Crystal record: MgPd5Ga2 (I4/mmm)

This crystal was modelled from MgPd5Zn2 (I4/mmm) by replacing Zn by Cd, then replacing Cd by Ga.

r2SCAN: meta-GGA DFT, gave the structure
PBEsol: plane-wave DFT, relaxed for itself
PET-MAD-S 1.6: machine-learned potential, relaxed for itself

Computing times, on virtual CPUs of a shared AMD EPYC server
Method | k-points | One run
r2SCAN | 10×10×10 | 82 s on 1 CPU
PBEsol | 10×10×10 | 60 s on 1 CPU
r2SCAN+rVV10 | 10×10×10 | 49 s on 1 CPU
HISS | 8×8×8 | 48 s on 8 CPUs
PET-MAD-S 1.6 | n/a | under 1 s on 1 CPU
PBEsol+DMFT (w2dynamics) | 8×8×8 | not given
One run is the wall time to compute the 8-atom cell from scratch, at fixed geometry with those k-points, plus any analysis of its bands, orbitals and charges, which differs between methods. DMFT's k-points and times are for primitive cells, which can have fewer atoms, and one run covers its bands and all the iterations of its loop.

The density of states is a broadened average over interpolated bands, and can be 20% or more from the value at the Fermi level itself.

Property | Method and value
Formation energy (eV/atom) | r2SCAN gives −0.631, PBEsol gives −0.640, PET-MAD-S 1.6 gives −0.645
Volume per atom (Å³) | r2SCAN gives 14.84, PBEsol gives 14.60, PET-MAD-S 1.6 gives 14.87
Bulk modulus (GPa) | r2SCAN gives 147, PBEsol gives 155, PET-MAD-S 1.6 gives 131
Density of states at E_F (states/eV per atom) | r2SCAN gives 0.33, PBEsol gives 0.35
Shear modulus (GPa) | r2SCAN gives 50, PBEsol gives 54, PET-MAD-S 1.6 gives 52
Debye temperature from elasticity (K) | r2SCAN gives 310, PBEsol gives 320, PET-MAD-S 1.6 gives 313
Highest phonon at Γ (cm⁻¹) | PBEsol gives 258, PET-MAD-S 1.6 gives 251

It has no band gap in r2SCAN. It has none in HISS either. Dynamical mean-field theory (PBEsol+DMFT in w2dynamics; U = 5.1 eV and J = 0.7 eV on Pd d) describes the paramagnet at 600 K. Such results depend on U and J. The paramagnet is a Fermi liquid. It has a mass enhancement of 1.0 and no large unscreened d moment.

At 0 K, PBEsol finds no imaginary vibration at the zone centre.

data_MgPd5Ga2
_symmetry_space_group_name_H-M 'I4/mmm'
_symmetry_Int_Tables_number 139
_cell_length_a 4.099
_cell_length_b 4.099
_cell_length_c 14.132
_cell_angle_alpha 90
_cell_angle_beta 90
_cell_angle_gamma 90
loop_
_atom_site_label
_atom_site_fract_x
_atom_site_fract_y
_atom_site_fract_z
Mg1 0 0 0
Ga1 0 0 0.2521
Pd1 0 0 0.5
Pd2 0 0.5 0.1382